Relaxed structures: SnSi5C2Ge4

One point defect at a time was put into SnSi5C2Ge4: C vacancy (4-fold site); Ge vacancy (site 2 of 4); Ge vacancy (site 3 of 4). The perfect cell has 36 atoms. Its lattice was held, and the atoms relaxed.

SnSi5C2Ge4 (P3m1), relaxed in r2SCAN:
{"group": "P3m1", "cell": {"a": 3.718, "c": 18.467}, "sites": [["C", "1a", 0, 0, 0.1598], ["C", "1c", "2/3", "1/3", 0.0272], ["Ge", "1a", 0, 0, 0.4911], ["Ge", "1a", 0, 0, 0.846], ["Ge", "1c", "2/3", "1/3", 0.3139], ["Ge", "1c", "2/3", "1/3", 0.6686], ["Si", "1a", 0, 0, 0.2635], ["Si", "1a", 0, 0, 0.6205], ["Si", "1c", "2/3", "1/3", 0.1289], ["Si", "1c", "2/3", "1/3", 0.4428], ["Si", "1c", "2/3", "1/3", 0.7982], ["Sn", "1a", 0, 0, 0.9894]]}

SnSi5C2Ge4 (P3m1), relaxed in PBEsol:
{"group": "P3m1", "cell": {"a": 3.707, "c": 18.441}, "sites": [["C", "1a", 0, 0, 0.8415], ["C", "1c", "2/3", "1/3", 0.9726], ["Ge", "1a", 0, 0, 0.1527], ["Ge", "1a", 0, 0, 0.5088], ["Ge", "1c", "2/3", "1/3", 0.3307], ["Ge", "1c", "2/3", "1/3", 0.6868], ["Si", "1a", 0, 0, 0.3796], ["Si", "1a", 0, 0, 0.7382], ["Si", "1c", "2/3", "1/3", 0.2012], ["Si", "1c", "2/3", "1/3", 0.5581], ["Si", "1c", "2/3", "1/3", 0.8705], ["Sn", "1a", 0, 0, 0.0094]]}

SnSi5C2Ge4 (P3m1), relaxed in r2SCAN+SOC:
{"group": "P3m1", "cell": {"a": 3.72, "c": 18.453}, "sites": [["C", "1a", 0, 0, 0.8402], ["C", "1c", "2/3", "1/3", 0.9729], ["Ge", "1a", 0, 0, 0.154], ["Ge", "1a", 0, 0, 0.5089], ["Ge", "1c", "2/3", "1/3", 0.3314], ["Ge", "1c", "2/3", "1/3", 0.6861], ["Si", "1a", 0, 0, 0.3794], ["Si", "1a", 0, 0, 0.7365], ["Si", "1c", "2/3", "1/3", 0.2017], ["Si", "1c", "2/3", "1/3", 0.5572], ["Si", "1c", "2/3", "1/3", 0.8711], ["Sn", "1a", 0, 0, 0.0106]]}

A neutral C vacancy (4-fold site) in SnSi5C2Ge4 (P3m1), 36-atom cell, relaxed in r2SCAN:
{"group": "P31m", "cell": {"a": 6.441, "c": 18.467}, "sites": [["C", "2b", "1/3", "2/3", 0.9699], ["C", "3c", 0, 0.5507, 0.8343], ["Ge", "1a", 0, 0, 0.3256], ["Ge", "1a", 0, 0, 0.7008], ["Ge", "2b", "1/3", "2/3", 0.3305], ["Ge", "2b", "1/3", "2/3", 0.6796], ["Ge", "3c", 0, 0.6635, 0.1495], ["Ge", "3c", 0, 0.6761, 0.5081], ["Si", "1a", 0, 0, 0.1963], ["Si", "1a", 0, 0, 0.5669], ["Si", "1a", 0, 0, 0.9386], ["Si", "2b", "1/3", "2/3", 0.2006], ["Si", "2b", "1/3", "2/3", 0.5526], ["Si", "2b", "1/3", "2/3", 0.868], ["Si", "3c", 0, 0.6434, 0.7408], ["Si", "3c", 0, 0.6715, 0.3784], ["Sn", "3c", 0, 0.6488, 0.0045]]}

A neutral C vacancy (4-fold site) in SnSi5C2Ge4 (P3m1), 36-atom cell, relaxed in PBEsol:
{"group": "P31m", "cell": {"a": 6.421, "c": 18.441}, "sites": [["C", "2b", "1/3", "2/3", 0.9708], ["C", "3c", 0, 0.5477, 0.8357], ["Ge", "1a", 0, 0, 0.3251], ["Ge", "1a", 0, 0, 0.7037], ["Ge", "2b", "1/3", "2/3", 0.3302], ["Ge", "2b", "1/3", "2/3", 0.6801], ["Ge", "3c", 0, 0.664, 0.1479], ["Ge", "3c", 0, 0.6786, 0.5085], ["Si", "1a", 0, 0, 0.1964], ["Si", "1a", 0, 0, 0.5699], ["Si", "1a", 0, 0, 0.9267], ["Si", "2b", "1/3", "2/3", 0.2003], ["Si", "2b", "1/3", "2/3", 0.553], ["Si", "2b", "1/3", "2/3", 0.8688], ["Si", "3c", 0, 0.6422, 0.7423], ["Si", "3c", 0, 0.6721, 0.379], ["Sn", "3c", 0, 0.6567, 0.003]]}

A neutral C vacancy (4-fold site) in SnSi5C2Ge4 (P3m1), 36-atom cell, relaxed in r2SCAN+SOC:
{"group": "P31m", "cell": {"a": 6.444, "c": 18.453}, "sites": [["C", "2b", "1/3", "2/3", 0.9699], ["C", "3c", 0, 0.5504, 0.8343], ["Ge", "1a", 0, 0, 0.3256], ["Ge", "1a", 0, 0, 0.7009], ["Ge", "2b", "1/3", "2/3", 0.3305], ["Ge", "2b", "1/3", "2/3", 0.6797], ["Ge", "3c", 0, 0.6635, 0.1496], ["Ge", "3c", 0, 0.676, 0.5081], ["Si", "1a", 0, 0, 0.1962], ["Si", "1a", 0, 0, 0.5669], ["Si", "1a", 0, 0, 0.9389], ["Si", "2b", "1/3", "2/3", 0.2005], ["Si", "2b", "1/3", "2/3", 0.5526], ["Si", "2b", "1/3", "2/3", 0.868], ["Si", "3c", 0, 0.6434, 0.7407], ["Si", "3c", 0, 0.6715, 0.3783], ["Sn", "3c", 0, 0.6485, 0.0045]]}

A neutral Ge vacancy (site 2 of 4) in SnSi5C2Ge4 (P3m1), 36-atom cell, relaxed in r2SCAN:
{"group": "P31m", "cell": {"a": 6.441, "c": 18.467}, "sites": [["C", "1a", 0, 0, 0.9728], ["C", "2b", "1/3", "2/3", 0.9703], ["C", "3c", 0, 0.6743, 0.8376], ["Ge", "1a", 0, 0, 0.3299], ["Ge", "2b", "1/3", "2/3", 0.3323], ["Ge", "2b", "1/3", "2/3", 0.6844], ["Ge", "3c", 0, 0.6651, 0.1535], ["Ge", "3c", 0, 0.685, 0.5107], ["Si", "1a", 0, 0, 0.2005], ["Si", "1a", 0, 0, 0.5779], ["Si", "1a", 0, 0, 0.8716], ["Si", "2b", "1/3", "2/3", 0.2025], ["Si", "2b", "1/3", "2/3", 0.5549], ["Si", "2b", "1/3", "2/3", 0.8687], ["Si", "3c", 0, 0.6688, 0.3811], ["Si", "3c", 0, 0.7158, 0.7353], ["Sn", "3c", 0, 0.6658, 0.0099]]}

A neutral Ge vacancy (site 2 of 4) in SnSi5C2Ge4 (P3m1), 36-atom cell, relaxed in PBEsol:
{"group": "P31m", "cell": {"a": 6.421, "c": 18.441}, "sites": [["C", "1a", 0, 0, 0.9727], ["C", "2b", "1/3", "2/3", 0.968], ["C", "3c", 0, 0.679, 0.8368], ["Ge", "1a", 0, 0, 0.3278], ["Ge", "2b", "1/3", "2/3", 0.3335], ["Ge", "2b", "1/3", "2/3", 0.6868], ["Ge", "3c", 0, 0.663, 0.1516], ["Ge", "3c", 0, 0.6922, 0.5129], ["Si", "1a", 0, 0, 0.1986], ["Si", "1a", 0, 0, 0.588], ["Si", "1a", 0, 0, 0.8708], ["Si", "2b", "1/3", "2/3", 0.2033], ["Si", "2b", "1/3", "2/3", 0.557], ["Si", "2b", "1/3", "2/3", 0.8652], ["Si", "3c", 0, 0.6721, 0.383], ["Si", "3c", 0, 0.7371, 0.7342], ["Sn", "3c", 0, 0.6646, 0.0073]]}

A neutral Ge vacancy (site 2 of 4) in SnSi5C2Ge4 (P3m1), 36-atom cell, relaxed in r2SCAN+SOC:
{"group": "P31m", "cell": {"a": 6.444, "c": 18.453}, "sites": [["C", "1a", 0, 0, 0.9729], ["C", "2b", "1/3", "2/3", 0.9704], ["C", "3c", 0, 0.6742, 0.8376], ["Ge", "1a", 0, 0, 0.3298], ["Ge", "2b", "1/3", "2/3", 0.3323], ["Ge", "2b", "1/3", "2/3", 0.6845], ["Ge", "3c", 0, 0.6651, 0.1535], ["Ge", "3c", 0, 0.6848, 0.5107], ["Si", "1a", 0, 0, 0.2004], ["Si", "1a", 0, 0, 0.5779], ["Si", "1a", 0, 0, 0.8716], ["Si", "2b", "1/3", "2/3", 0.2025], ["Si", "2b", "1/3", "2/3", 0.5549], ["Si", "2b", "1/3", "2/3", 0.8686], ["Si", "3c", 0, 0.6689, 0.3811], ["Si", "3c", 0, 0.7161, 0.7352], ["Sn", "3c", 0, 0.6658, 0.0098]]}

A neutral Ge vacancy (site 3 of 4) in SnSi5C2Ge4 (P3m1), 36-atom cell, relaxed in r2SCAN:
{"group": "P31m", "cell": {"a": 6.441, "c": 18.467}, "sites": [["C", "1a", 0, 0, 0.8407], ["C", "2b", "1/3", "2/3", 0.8411], ["C", "3c", 0, 0.3362, 0.9752], ["Ge", "1a", 0, 0, 0.5114], ["Ge", "2b", "1/3", "2/3", 0.1599], ["Ge", "2b", "1/3", "2/3", 0.5036], ["Ge", "3c", 0, 0.3229, 0.326], ["Ge", "3c", 0, 0.335, 0.685], ["Si", "1a", 0, 0, 0.3837], ["Si", "1a", 0, 0, 0.7375], ["Si", "2b", "1/3", "2/3", 0.3726], ["Si", "2b", "1/3", "2/3", 0.7385], ["Si", "3c", 0, 0.2517, 0.1961], ["Si", "3c", 0, 0.3328, 0.8751], ["Si", "3c", 0, 0.338, 0.556], ["Sn", "1a", 0, 0, 0.0224], ["Sn", "2b", "1/3", "2/3", 0.0149]]}

A neutral Ge vacancy (site 3 of 4) in SnSi5C2Ge4 (P3m1), 36-atom cell, relaxed in PBEsol:
{"group": "P31m", "cell": {"a": 6.421, "c": 18.441}, "sites": [["C", "1a", 0, 0, 0.8421], ["C", "2b", "1/3", "2/3", 0.843], ["C", "3c", 0, 0.3346, 0.9764], ["Ge", "1a", 0, 0, 0.5117], ["Ge", "2b", "1/3", "2/3", 0.1603], ["Ge", "2b", "1/3", "2/3", 0.5022], ["Ge", "3c", 0, 0.3213, 0.3233], ["Ge", "3c", 0, 0.3356, 0.6855], ["Si", "1a", 0, 0, 0.3838], ["Si", "1a", 0, 0, 0.7388], ["Si", "2b", "1/3", "2/3", 0.3711], ["Si", "2b", "1/3", "2/3", 0.7404], ["Si", "3c", 0, 0.2449, 0.1932], ["Si", "3c", 0, 0.3317, 0.8758], ["Si", "3c", 0, 0.3395, 0.5563], ["Sn", "1a", 0, 0, 0.0247], ["Sn", "2b", "1/3", "2/3", 0.0154]]}

A neutral Ge vacancy (site 3 of 4) in SnSi5C2Ge4 (P3m1), 36-atom cell, relaxed in r2SCAN+SOC:
{"group": "P31m", "cell": {"a": 6.444, "c": 18.453}, "sites": [["C", "1a", 0, 0, 0.8407], ["C", "2b", "1/3", "2/3", 0.8412], ["C", "3c", 0, 0.3362, 0.9754], ["Ge", "1a", 0, 0, 0.5114], ["Ge", "2b", "1/3", "2/3", 0.1599], ["Ge", "2b", "1/3", "2/3", 0.5036], ["Ge", "3c", 0, 0.323, 0.326], ["Ge", "3c", 0, 0.335, 0.6851], ["Si", "1a", 0, 0, 0.3836], ["Si", "1a", 0, 0, 0.7375], ["Si", "2b", "1/3", "2/3", 0.3725], ["Si", "2b", "1/3", "2/3", 0.7385], ["Si", "3c", 0, 0.2525, 0.1961], ["Si", "3c", 0, 0.3327, 0.8751], ["Si", "3c", 0, 0.3379, 0.556], ["Sn", "1a", 0, 0, 0.0222], ["Sn", "2b", "1/3", "2/3", 0.0149]]}
